Relaxed structures: Si5Ge3Sn2

The amount of Mn in Si5Ge3Sn2 was varied, by putting it in place of one Si atom (site 2 of 5) in cells of 30 and 10 atoms. In each cell the atoms and the lattice relaxed.

Mn substituting for Si (site 2 of 5) in Si5Ge3Sn2 (R3m), 6.67% Mn, spin-polarized, relaxed in PBE (VASP):
30
Lattice="-6.1566 -3.5545 0.0011 6.1568 -3.5549 -0.0006 2.0501 1.1836 16.6415" pbc="T T T"
Si -2.053 -3.618 0.22
Si -6.101 -3.523 0.218
Si 1.997 -3.524 0.219
Mn -2.052 -1.185 0.628
Si 0 -4.74 0.803
Si 2.052 -1.185 0.802
Si -2.055 -1.186 3.04
Si -0.001 -4.741 3.158
Si 2.05 -1.186 3.157
Ge -4.097 -2.365 3.885
Ge -0.011 -2.365 3.883
Ge 4.103 -2.382 3.883
Si -4.097 -2.366 6.311
Si -0.009 -2.366 6.309
Si 4.104 -2.379 6.309
Sn -2.053 -3.559 7.286
Sn 2.049 -3.553 7.286
Sn 0.002 0.001 7.283
Ge -2.054 -3.557 9.945
Ge 2.049 -3.555 9.944
Ge 0.003 0.002 9.941
Sn -0.001 -4.741 11.031
Sn -2.051 -1.184 11.024
Sn 2.05 -1.186 11.031
Ge -0.001 -4.743 13.713
Ge -2.051 -1.184 13.709
Ge 2.048 -1.184 13.712
Si -4.109 -2.372 14.486
Si -0.002 -2.366 14.488
Si 4.107 -2.373 14.487

Mn substituting for Si (site 2 of 5) in Si5Ge3Sn2 (R3m), 20% Mn, relaxed in PBE (VASP):
10
Lattice="4.0133 0 0 -2.0067 -3.4756 0 0 2.3171 -15.2034" pbc="T T T"
Si 1.983 -0.69 -14.949
Si 1.983 1.627 -13.035
Ge -0.023 0.468 -12.068
Si -0.023 0.468 -9.672
Sn 1.983 -0.69 -8.593
Ge 1.983 -0.69 -5.891
Sn -0.023 -1.849 -4.393
Ge 1.983 -0.69 -2.581
Si -0.023 -1.849 -0.732
Mn 1.983 -0.69 -0.212
